Ta3Cu5 (Cmmm)

Ta3Cu5 was modelled from Ta3Co5 (Cmmm) by replacing Co by Cu.

How was it computed?
VASP relaxed the cell in PBEsol, with PBE PAW potentials (Cu, Ta_pv), a 500 eV cutoff, Gaussian smearing of 0.1 eV. A copy was also relaxed with the machine-learned potential PET-OMat-S.

Computing times, on virtual CPUs of a shared Intel Xeon server
Method | k-points | One run
PBEsol (VASP) | 8×8×10 | 2.9 min on 2 CPUs
PET-OMat-S | n/a | under 1 s on 1 CPU
One run is the wall time to compute the 8-atom cell from scratch, at fixed geometry with those k-points, plus any analysis of its bands, orbitals and charges, which differs between methods.

A machine-learned potential finds that this structure, once disturbed, distorts and gains at least 39 meV per atom. Optical values are for the mean permittivity over polarisations, from direct transitions, broadened by 0.1 eV or more, and lack excitons, local fields and phonons. They have a k-mesh of their own (12×12×14), which can leave them a few per cent off. Free electrons have Gaussian fillings of 0.2 eV here, and an assumed damping of 0.1 eV. In tests on known metals, the reflectance of orange or red light was typically 5 points off, but up to 30 in coloured ones such as copper and gold. In tests on known crystals, the index and extinction at 193 nm were typically 0.1 off, and at times 0.6. The density of states is a broadened average over interpolated bands, and can be 20% or more from the value at the Fermi level itself.

Where are the atoms?
{"space_group": "Cmmm (No. 65)", "abc_angstrom": [6.741, 8.205, 4.038], "angles": [90, 90, 90], "sites": [["Cu", "2b", 0, 0.5, 0], ["Cu", "4e", 0.25, 0.25, 0], ["Cu", "4h", 0.2837, 0, 0.5], ["Ta", "2a", 0, 0, 0], ["Ta", "4j", 0, 0.2349, 0.5]]}

What does the calculation predict?
Property | PBEsol | PET-OMat-S
Formation energy (eV/atom) | 0.204 | 0.177
Volume per atom (Å³) | 13.96 | 14.41
Reflectance at 589 nm (%) | 56.5 | n/a
Refractive index at 589 nm | 2.85 | n/a
Extinction coefficient at 193 nm | 2.25 | n/a
Bulk modulus (GPa) | n/a | 172
Density of states at E_F (states/eV per atom) | 0.79 | n/a

It has no band gap in PBEsol, and the states at the Fermi level are mainly Ta d and Cu d. The force field EAM has no result, as it relaxes the crystal to another structure.

What is known of its stability?
At 0 K, PET-OMat-S finds it unstable, with imaginary vibration in a supercell of 64 atoms (down to 70i cm⁻¹). In PBEsol it is unstable against its elements.